Relaxed structures: HfIr3

In HfIr3, every Hf atom was replaced by Zr or Nb. Each began in the structure of HfIr3, and the atoms and the lattice relaxed within its symmetry.

NbIr3 (Pm-3m), held on the lattice of HfIr3, relaxed in PBE (VASP):
{"group": "Pm-3m", "cell": {"a": 3.964}, "sites": [["Ir", "3c", 0, 0.5, 0.5], ["Nb", "1a", 0, 0, 0]]}

NbIr3 (Pm-3m), held on the lattice of HfIr3, relaxed in revPBE (SIESTA):
{"group": "Pm-3m", "cell": {"a": 3.981}, "sites": [["Ir", "3c", 0, 0.5, 0.5], ["Nb", "1a", 0, 0, 0]]}
